Relaxed structures: Sn2Si3C5

In Sn2Si3C5, every Sn atom was replaced by Ge or Pb. Each began in the structure of Sn2Si3C5, and the atoms and the lattice relaxed within its symmetry.

Ge2Si3C5 (R3m), relaxed in PBEsol (Quantum ESPRESSO):
{"group": "R3m", "cell": {"a": 3.136, "c": 38.535}, "sites": [["C", "3a", 0, 0, 0.0002], ["C", "3a", 0, 0, 0.1342], ["C", "3a", 0, 0, 0.4026], ["C", "3a", 0, 0, 0.5973], ["C", "3a", 0, 0, 0.8659], ["Ge", "3a", 0, 0, 0.0512], ["Ge", "3a", 0, 0, 0.649], ["Si", "3a", 0, 0, 0.1832], ["Si", "3a", 0, 0, 0.4515], ["Si", "3a", 0, 0, 0.9149]]}

Pb2Si3C5 (R3m), held on the lattice of Sn2Si3C5, relaxed in PBEsol (Quantum ESPRESSO):
{"group": "R3m", "cell": {"a": 3.272, "c": 40.442}, "sites": [["C", "3a", 0, 0, 0.0014], ["C", "3a", 0, 0, 0.1371], ["C", "3a", 0, 0, 0.4117], ["C", "3a", 0, 0, 0.589], ["C", "3a", 0, 0, 0.8635], ["Pb", "3a", 0, 0, 0.0545], ["Pb", "3a", 0, 0, 0.6441], ["Si", "3a", 0, 0, 0.1829], ["Si", "3a", 0, 0, 0.4565], ["Si", "3a", 0, 0, 0.9093]]}
